Relaxed structures: ZnAl3C3

One point defect at a time was put into ZnAl3C3: C vacancy (next to 3 Al and 3 Zn); Zn vacancy; N interstitial. The perfect cell has 28 atoms. Its lattice was held, and the atoms relaxed.

A neutral C vacancy (next to 3 Al and 3 Zn) in ZnAl3C3 (R3m), 28-atom cell, relaxed in PBEsol:
{"group": "R3m", "cell": {"a": 6.759, "c": 24.749}, "sites": [["Al", "3a", 0, 0, 0.1286], ["Al", "3a", 0, 0, 0.2924], ["Al", "3a", 0, 0, 0.8729], ["Al", "9b", 0.0028, 0.5014, 0.871], ["Al", "9b", 0.0403, 0.5201, 0.2951], ["Al", "9b", 0.1676, 0.3353, 0.4642], ["C", "3a", 0, 0, 0.2151], ["C", "3a", 0, 0, 0.7884], ["C", "9b", 0.0004, 0.5002, 0.2184], ["C", "9b", 0.0046, 0.5023, 0.9948], ["C", "9b", 0.1673, 0.3345, 0.119], ["Zn", "3a", 0, 0, 0.7104], ["Zn", "9b", 0.186, 0.372, 0.0407]]}

A neutral Zn vacancy in ZnAl3C3 (R3m), 28-atom cell, relaxed in PBEsol:
{"group": "R3m", "cell": {"a": 6.759, "c": 24.749}, "sites": [["Al", "3a", 0, 0, 0.1277], ["Al", "3a", 0, 0, 0.2938], ["Al", "3a", 0, 0, 0.8925], ["Al", "9b", 0.0005, 0.5002, 0.8725], ["Al", "9b", 0.0251, 0.5125, 0.3007], ["Al", "9b", 0.1679, 0.3358, 0.4629], ["C", "3a", 0, 0, 0.2141], ["C", "3a", 0, 0, 0.7916], ["C", "3a", 0, 0, 0.9884], ["C", "9b", 0.0028, 0.5014, 0.2184], ["C", "9b", 0.013, 0.5065, 0.9911], ["C", "9b", 0.1673, 0.3347, 0.1174], ["Zn", "9b", 0.1682, 0.3364, 0.0366]]}

A neutral N interstitial in ZnAl3C3 (R3m), 28-atom cell, relaxed in PBEsol:
29
Lattice="6.7587 0 0 -3.3793 5.8532 0 -3.3793 -1.9511 8.2495" pbc="T T T"
N -1.145 2.545 0.301
Zn 3.112 3.989 1.049
Zn 5.088 0.58 1.086
Zn 1.765 0.864 1.105
Zn 0.294 3.982 1.086
C -1.7 0.899 3
C 1.685 0.911 3.035
C -3.382 3.836 2.965
C 0.003 3.849 3
Al -1.686 2.857 3.228
Al 0.007 -0.058 3.274
Al 3.363 -0.058 3.305
Al 1.686 2.848 3.274
Al -1.71 0.928 5.093
Al 1.677 0.916 5.127
Al -3.374 3.832 5.073
Al -0.027 3.842 5.093
C -1.702 2.867 5.34
C -0.019 -0.068 5.402
C 1.681 2.876 5.402
C 3.364 -0.058 5.461
Al -1.721 2.878 7.249
Al -0.237 -0.157 7.299
Al -5.11 3.11 7.299
Al -3.157 -0.196 7.364
C 1.304 1.131 7.955
C -1.69 0.96 8.124
C -3.392 3.842 8.132
C -0.045 3.809 8.124
